Relaxed structures: HfTa4C5

Films of HfTa4C5 were cut with (001), (100) or (110) faces. Each has the bulk's composition, and bare surfaces. Indices refer to the conventional cell of the ordered crystal (I4/m). On the cubic axes of the simpler crystal in which Hf and Ta aren't told apart, (001) is of the type {100}, (100) is of the type {310} and (110) is of the type {210}. The in-plane lattice was held at the bulk's, and all atoms relaxed.

HfTa4C5 (I4/m), relaxed in r2SCAN+SOC:
{"group": "I4/m", "cell": {"a": 7.098, "c": 4.493}, "sites": [["C", "2b", 0, 0, 0.5], ["C", "8h", 0.0998, 0.3032, 0], ["Hf", "2a", 0, 0, 0], ["Ta", "8h", 0.1004, 0.2998, 0.5]]}

The (001) surface of HfTa4C5 (I4/m), 8.9 Å film, relaxed in r2SCAN:
40
Lattice="7.1008 0 0 0 7.1008 0 0 0 19.7014" pbc="T T F"
C 0 0 6.434
C 2.833 1.383 6.453
C 5.718 2.833 6.453
Hf 3.55 3.55 6.495
C 1.383 4.268 6.453
C 4.268 5.718 6.453
Ta 4.972 0.707 6.64
Ta 0.707 2.128 6.64
Ta 6.394 4.972 6.64
Ta 2.128 6.394 6.64
C 4.952 0.707 8.685
C 0.707 2.149 8.685
C 3.55 3.55 8.659
C 6.394 4.952 8.685
C 2.149 6.394 8.685
Hf 0 0 8.777
Ta 2.855 1.45 8.8
Ta 5.651 2.855 8.8
Ta 1.45 4.246 8.8
Ta 4.246 5.651 8.8
Ta 5.001 0.696 10.901
Ta 0.696 2.1 10.901
Hf 3.55 3.55 10.924
Ta 6.405 5.001 10.901
Ta 2.1 6.405 10.901
C 0 0 11.042
C 2.844 1.401 11.017
C 5.699 2.844 11.017
C 1.401 4.257 11.017
C 4.257 5.699 11.017
Ta 2.843 1.422 13.062
Ta 5.679 2.843 13.062
Ta 1.422 4.258 13.062
Ta 4.258 5.679 13.062
Hf 0 0 13.207
C 4.933 0.718 13.248
C 0.718 2.167 13.248
C 6.383 4.933 13.248
C 2.167 6.383 13.248
C 3.55 3.55 13.268

The (001) surface of HfTa4C5 (I4/m), 8.9 Å film, relaxed in PBEsol:
40
Lattice="7.0627 0 0 0 7.0627 0 0 0 19.7014" pbc="T T F"
C 0 0 6.442
C 2.818 1.378 6.468
C 5.685 2.818 6.468
Hf 3.531 3.531 6.517
C 1.378 4.245 6.468
C 4.245 5.685 6.468
Ta 4.948 0.705 6.652
Ta 0.705 2.115 6.652
Ta 6.358 4.948 6.652
Ta 2.115 6.358 6.652
C 4.926 0.704 8.697
C 0.704 2.137 8.697
C 3.531 3.531 8.672
C 6.359 4.926 8.697
C 2.137 6.359 8.697
Hf 0 0 8.781
Ta 2.837 1.439 8.8
Ta 5.623 2.837 8.8
Ta 1.439 4.226 8.8
Ta 4.226 5.623 8.8
Ta 4.971 0.694 10.902
Ta 0.694 2.092 10.902
Hf 3.531 3.531 10.921
Ta 6.368 4.971 10.902
Ta 2.092 6.368 10.902
C 0 0 11.03
C 2.828 1.394 11.004
C 5.668 2.828 11.004
C 1.394 4.235 11.004
C 4.235 5.668 11.004
Ta 2.827 1.416 13.049
Ta 5.646 2.827 13.049
Ta 1.416 4.236 13.049
Ta 4.236 5.646 13.049
Hf 0 0 13.185
C 4.909 0.714 13.233
C 0.714 2.154 13.233
C 6.349 4.909 13.233
C 2.154 6.349 13.233
C 3.531 3.531 13.259

The (100) surface of HfTa4C5 (I4/m), 10.6 Å film, relaxed in r2SCAN:
30
Lattice="7.1008 0 0 0 4.4949 0 0 0 22.8965" pbc="T T F"
C 0.606 0 6.468
Ta 0.542 2.247 6.685
C 5.719 2.247 7.221
Ta 5.72 0 7.396
C 3.605 0 7.863
Hf 3.63 2.247 7.927
Ta 1.598 0 8.519
C 1.387 2.247 8.569
C 6.391 0 9.309
Ta 6.377 2.247 9.44
C 4.266 2.247 10.028
Ta 4.255 0 10.145
C 2.131 0 10.682
Ta 2.137 2.247 10.656
Hf 0 0 11.448
C 0 2.247 11.448
C 4.97 0 12.214
Ta 4.964 2.247 12.24
Ta 2.846 0 12.752
C 2.835 2.247 12.869
Ta 0.723 2.247 13.456
C 0.71 0 13.588
C 5.714 2.247 14.328
Ta 5.503 0 14.377
C 3.496 0 15.033
Hf 3.47 2.247 14.97
Ta 1.381 0 15.501
C 1.382 2.247 15.676
Ta 6.559 2.247 16.212
C 6.495 0 16.429

The (100) surface of HfTa4C5 (I4/m), 10.6 Å film, relaxed in PBEsol:
30
Lattice="7.0627 0 0 0 4.471 0 0 0 22.8965" pbc="T T F"
C 0.613 0 6.486
Ta 0.549 2.235 6.704
C 5.682 2.235 7.229
Ta 5.688 0 7.404
C 3.583 0 7.887
Hf 3.6 2.235 7.946
Ta 1.563 0 8.546
C 1.379 2.235 8.593
C 6.363 0 9.319
Ta 6.347 2.235 9.429
C 4.241 2.235 10.038
Ta 4.236 0 10.133
C 2.125 0 10.693
Ta 2.119 2.235 10.671
Hf 0 0 11.448
C 0 2.235 11.448
C 4.938 0 12.203
Ta 4.944 2.235 12.226
Ta 2.826 0 12.764
C 2.821 2.235 12.859
Ta 0.716 2.235 13.468
C 0.7 0 13.577
C 5.683 2.235 14.303
Ta 5.5 0 14.35
C 3.48 0 15.01
Hf 3.463 2.235 14.951
Ta 1.375 0 15.493
C 1.38 2.235 15.667
Ta 6.514 2.235 16.193
C 6.45 0 16.41

The (110) surface of HfTa4C5 (I4/m), 10.0 Å film, relaxed in r2SCAN:
20
Lattice="5.5011 -0.0023 0 -1.8347 4.1035 0 0 0 22.0244" pbc="T T F"
C 0.097 2.505 6.459
Ta 1.012 0.453 6.688
C 2.666 1.192 7.506
Ta 1.713 3.228 7.64
C 0.002 0.001 8.446
Hf 4.485 2.005 8.417
C 0.911 2.869 9.518
Ta 1.821 0.814 9.586
C 3.658 1.636 10.481
Ta 2.801 3.714 10.529
C 0.925 0.414 11.543
Ta -0.052 2.439 11.495
Ta 2.763 1.235 12.438
C 1.838 3.284 12.506
Hf 0.099 0.044 13.607
C 4.582 2.048 13.579
Ta 1.036 2.925 14.384
C 1.918 0.857 14.518
Ta 3.572 1.597 15.336
C 2.652 3.648 15.565

The (110) surface of HfTa4C5 (I4/m), 10.0 Å film, relaxed in PBEsol:
20
Lattice="5.4716 -0.0024 0 -1.8249 4.0816 0 0 0 22.0244" pbc="T T F"
C 0.093 2.49 6.48
Ta 0.995 0.445 6.706
C 2.657 1.188 7.514
Ta 1.719 3.218 7.645
Hf 4.476 2.001 8.439
C 0.003 0.001 8.478
C 0.908 2.855 9.524
Ta 1.81 0.809 9.579
C 3.641 1.628 10.491
Ta 2.781 3.692 10.514
C 0.918 0.41 11.534
Ta -0.047 2.428 11.51
Ta 2.749 1.229 12.445
C 1.826 3.265 12.5
C 4.556 2.037 13.547
Hf 0.083 0.037 13.586
Ta 1.015 2.902 14.379
C 1.902 0.85 14.511
Ta 3.564 1.593 15.318
C 2.641 3.63 15.545

The (110) surface of HfTa4C5 (I4/m), 10.0 Å film, relaxed in r2SCAN+SOC:
20
Lattice="5.4985 -0.0023 0 -1.8338 4.1016 0 0 0 22.0244" pbc="T T F"
C 0.098 2.505 6.462
Ta 1.012 0.452 6.69
C 2.667 1.192 7.507
Ta 1.715 3.227 7.641
C 0.002 0.001 8.447
Hf 4.485 2.005 8.42
C 0.911 2.868 9.518
Ta 1.819 0.814 9.586
C 3.657 1.635 10.481
Ta 2.799 3.712 10.529
C 0.925 0.413 11.543
Ta -0.051 2.438 11.496
Ta 2.762 1.235 12.438
C 1.837 3.282 12.506
Hf 0.097 0.043 13.605
C 4.58 2.048 13.577
Ta 1.033 2.923 14.384
C 1.915 0.856 14.517
Ta 3.57 1.596 15.335
C 2.65 3.645 15.563
